Relaxed structures: ScCuSe2

Films of ScCuSe2 with (11-20) faces were cut to different thicknesses. Each has the bulk's composition, and bare surfaces. Indices refer to the conventional cell of the ordered crystal (P3m1). The in-plane lattice was held at the bulk's, and all atoms relaxed.

The (11-20) surface of ScCuSe2 (P3m1), 3.9 Å film, relaxed in HSE06:
8
Lattice="6.3845 0 0 0 6.7904 0 0 0 14.942" pbc="T T F"
Se 4.034 3.894 6.217
Se 0.98 0.921 6.339
Cu 6.085 2.946 7.075
Sc 2.595 5.819 7.232
Sc 2.595 2.424 7.71
Cu 6.085 6.341 7.867
Se 0.98 4.317 8.603
Se 4.034 0.499 8.725

The (11-20) surface of ScCuSe2 (P3m1), 3.9 Å film, relaxed in PBEsol:
8
Lattice="6.1946 0 0 0 6.7273 0 0 0 14.942" pbc="T T F"
Se 3.949 3.842 6.214
Se 0.9 0.941 6.332
Cu 5.917 2.895 7.121
Sc 2.52 5.776 7.203
Sc 2.52 2.413 7.739
Cu 5.917 6.259 7.821
Se 0.9 4.305 8.61
Se 3.949 0.478 8.728

The (11-20) surface of ScCuSe2 (P3m1), 3.9 Å film, relaxed in r2SCAN:
8
Lattice="6.2961 0 0 0 6.7839 0 0 0 14.942" pbc="T T F"
Se 3.999 3.868 6.216
Se 0.926 0.941 6.339
Cu 6.023 2.944 7.086
Sc 2.557 5.815 7.205
Sc 2.557 2.423 7.737
Cu 6.023 6.336 7.856
Se 0.926 4.333 8.603
Se 3.999 0.476 8.726

The (11-20) surface of ScCuSe2 (P3m1), 7.8 Å film, relaxed in HSE06:
16
Lattice="6.3845 0 0 0 6.7904 0 0 0 18.826" pbc="T T F"
Se 1.09 1.052 6.303
Se 3.896 3.645 6.261
Sc 2.531 5.73 6.923
Cu 6.053 2.9 6.955
Sc 2.58 2.373 8.118
Cu 6.373 0.048 8.168
Se 0.859 4.487 8.453
Se 4.004 0.137 8.596
Se 4.004 3.532 10.23
Se 0.859 1.092 10.373
Cu 6.373 3.443 10.658
Sc 2.58 5.768 10.708
Sc 2.531 2.335 11.903
Cu 6.053 6.295 11.871
Se 1.09 4.447 12.523
Se 3.896 0.25 12.565

The (11-20) surface of ScCuSe2 (P3m1), 7.8 Å film, relaxed in PBEsol:
16
Lattice="6.1946 0 0 0 6.7273 0 0 0 18.826" pbc="T T F"
Se 1.021 1.048 6.296
Se 3.811 3.581 6.319
Sc 2.457 5.672 6.934
Cu 5.884 2.814 7.083
Cu 0.068 0.123 8.241
Sc 2.463 2.336 8.164
Se 0.761 4.478 8.456
Se 3.912 0.129 8.601
Se 3.912 3.493 10.225
Se 0.761 1.114 10.37
Cu 0.068 3.486 10.585
Sc 2.463 5.7 10.663
Cu 5.884 6.178 11.743
Sc 2.457 2.309 11.892
Se 3.811 0.217 12.507
Se 1.021 4.412 12.53

The (11-20) surface of ScCuSe2 (P3m1), 7.8 Å film, relaxed in r2SCAN:
16
Lattice="6.2961 0 0 0 6.7839 0 0 0 18.826" pbc="T T F"
Se 1.025 1.05 6.307
Se 3.871 3.627 6.268
Sc 2.491 5.721 6.906
Cu 5.988 2.889 7.007
Sc 2.535 2.366 8.122
Cu 0.031 0.078 8.225
Se 0.808 4.493 8.444
Se 3.963 0.127 8.583
Se 3.963 3.519 10.244
Se 0.808 1.101 10.382
Cu 0.031 3.47 10.601
Sc 2.535 5.758 10.704
Cu 5.988 6.281 11.819
Sc 2.491 2.33 11.92
Se 1.025 4.442 12.519
Se 3.871 0.235 12.558

The (11-20) surface of ScCuSe2 (P3m1), 11.7 Å film, relaxed in HSE06:
24
Lattice="6.3845 0 0 0 6.7904 0 0 0 22.7101" pbc="T T F"
Se 1.111 1.058 6.287
Se 3.887 3.615 6.294
Cu 6.042 2.857 6.946
Sc 2.537 5.721 6.873
Cu 0.006 0.079 8.169
Sc 2.571 2.348 8.193
Se 0.847 4.51 8.418
Se 4.012 0.1 8.563
Se 0.919 1.142 10.318
Se 3.93 3.439 10.312
Cu 6.326 3.402 10.483
Sc 2.507 5.682 10.523
Cu 6.326 0.007 12.227
Sc 2.507 2.287 12.187
Se 3.93 0.044 12.398
Se 0.919 4.537 12.392
Se 4.012 3.495 14.147
Se 0.847 1.115 14.293
Cu 0.006 3.474 14.541
Sc 2.571 5.743 14.517
Sc 2.537 2.326 15.837
Cu 6.042 6.252 15.764
Se 3.887 0.22 16.416
Se 1.111 4.453 16.423

The (11-20) surface of ScCuSe2 (P3m1), 11.7 Å film, relaxed in PBEsol:
24
Lattice="6.1946 0 0 0 6.7273 0 0 0 22.7101" pbc="T T F"
Se 1.054 1.06 6.298
Se 3.809 3.554 6.377
Sc 2.467 5.665 6.913
Cu 5.872 2.765 7.128
Cu 0.066 0.142 8.231
Sc 2.455 2.323 8.258
Se 0.746 4.503 8.429
Se 3.915 0.101 8.607
Se 0.811 1.125 10.337
Se 3.844 3.4 10.341
Cu 0.024 3.382 10.427
Sc 2.405 5.617 10.521
Sc 2.405 2.254 12.189
Cu 0.024 0.018 12.283
Se 3.844 0.036 12.369
Se 0.811 4.489 12.373
Se 3.915 3.464 14.104
Se 0.746 1.139 14.281
Cu 0.066 3.506 14.479
Sc 2.455 5.687 14.452
Cu 5.872 6.128 15.583
Sc 2.467 2.302 15.797
Se 3.809 0.19 16.333
Se 1.054 4.424 16.412

The (11-20) surface of ScCuSe2 (P3m1), 11.7 Å film, relaxed in r2SCAN:
24
Lattice="6.2961 0 0 0 6.7839 0 0 0 22.7101" pbc="T T F"
Se 1.043 1.058 6.292
Se 3.861 3.597 6.303
Sc 2.493 5.711 6.859
Cu 5.976 2.852 7.017
Cu 0.044 0.106 8.221
Sc 2.521 2.343 8.197
Se 0.795 4.518 8.413
Se 3.97 0.094 8.55
Se 0.859 1.137 10.335
Se 3.9 3.43 10.318
Cu 6.283 3.4 10.447
Sc 2.472 5.675 10.516
Sc 2.472 2.284 12.194
Cu 6.283 0.008 12.263
Se 3.9 0.038 12.392
Se 0.859 4.529 12.375
Se 3.97 3.486 14.161
Se 0.795 1.126 14.297
Cu 0.044 3.498 14.489
Sc 2.521 5.735 14.513
Cu 5.976 6.244 15.693
Sc 2.493 2.319 15.851
Se 3.861 0.205 16.407
Se 1.043 4.449 16.418

The (11-20) surface of ScCuSe2 (P3m1), 15.5 Å film, relaxed in HSE06:
32
Lattice="6.3845 0 0 0 6.7904 0 0 0 26.5941" pbc="T T F"
Se 1.118 1.054 6.271
Se 3.89 3.605 6.289
Sc 2.542 5.715 6.849
Cu 6.043 2.844 6.931
Cu 0.022 0.088 8.168
Sc 2.568 2.34 8.195
Se 0.85 4.511 8.394
Se 4.021 0.092 8.54
Se 0.929 1.139 10.306
Se 3.915 3.422 10.325
Cu 6.31 3.379 10.419
Sc 2.514 5.678 10.476
Cu 6.34 0.034 12.243
Sc 2.506 2.276 12.252
Se 0.886 4.543 12.337
Se 3.936 0.024 12.366
Se 3.936 3.419 14.228
Se 0.886 1.147 14.257
Sc 2.506 5.671 14.342
Cu 6.34 3.429 14.351
Sc 2.514 2.283 16.119
Cu 6.31 6.774 16.175
Se 3.915 0.027 16.27
Se 0.929 4.534 16.288
Se 4.021 3.488 18.055
Se 0.85 1.116 18.2
Cu 0.022 3.483 18.427
Sc 2.568 5.735 18.399
Sc 2.542 2.32 19.745
Cu 6.043 6.239 19.663
Se 3.89 0.21 20.305
Se 1.118 4.449 20.323

The (11-20) surface of ScCuSe2 (P3m1), 15.5 Å film, relaxed in PBEsol:
32
Lattice="6.1946 0 0 0 6.7273 0 0 0 26.5941" pbc="T T F"
Se 1.071 1.06 6.298
Se 3.817 3.547 6.395
Sc 2.48 5.662 6.913
Cu 5.876 2.747 7.144
Cu 0.078 0.149 8.234
Sc 2.457 2.318 8.278
Se 0.751 4.507 8.421
Se 3.926 0.097 8.613
Se 0.827 1.125 10.34
Cu 0.006 3.363 10.385
Se 3.828 3.382 10.377
Sc 2.41 5.612 10.501
Cu 0.022 0.027 12.278
Sc 2.397 2.253 12.279
Se 0.773 4.492 12.335
Se 3.841 0.024 12.369
Se 3.841 3.387 14.225
Se 0.773 1.128 14.259
Cu 0.022 3.39 14.316
Sc 2.397 5.616 14.315
Sc 2.41 2.248 16.093
Se 3.828 0.019 16.217
Cu 0.006 6.727 16.209
Se 0.827 4.489 16.254
Se 3.926 3.461 17.982
Se 0.751 1.143 18.173
Sc 2.457 5.682 18.316
Cu 0.078 3.513 18.36
Cu 5.876 6.11 19.45
Sc 2.48 2.299 19.681
Se 3.817 0.183 20.2
Se 1.071 4.423 20.296

The (11-20) surface of ScCuSe2 (P3m1), 15.5 Å film, relaxed in r2SCAN:
32
Lattice="6.2961 0 0 0 6.7839 0 0 0 26.5941" pbc="T T F"
Se 1.05 1.055 6.276
Se 3.862 3.588 6.299
Sc 2.497 5.705 6.838
Cu 5.976 2.839 7.008
Cu 0.053 0.113 8.213
Sc 2.518 2.335 8.199
Se 0.795 4.519 8.392
Se 3.976 0.087 8.53
Se 0.869 1.136 10.322
Se 3.884 3.414 10.33
Cu 6.266 3.383 10.395
Sc 2.476 5.67 10.473
Cu 0 0.028 12.266
Sc 2.467 2.275 12.259
Se 0.829 4.535 12.329
Se 3.906 0.023 12.36
Se 3.906 3.415 14.234
Se 0.829 1.143 14.265
Cu 0 3.42 14.328
Sc 2.467 5.667 14.335
Sc 2.476 2.278 16.121
Cu 6.266 6.775 16.199
Se 3.884 0.022 16.264
Se 0.869 4.528 16.272
Se 3.976 3.479 18.064
Se 0.795 1.127 18.202
Cu 0.053 3.505 18.381
Sc 2.518 5.727 18.395
Cu 5.976 6.231 19.587
Sc 2.497 2.313 19.756
Se 3.862 0.196 20.295
Se 1.05 4.447 20.318
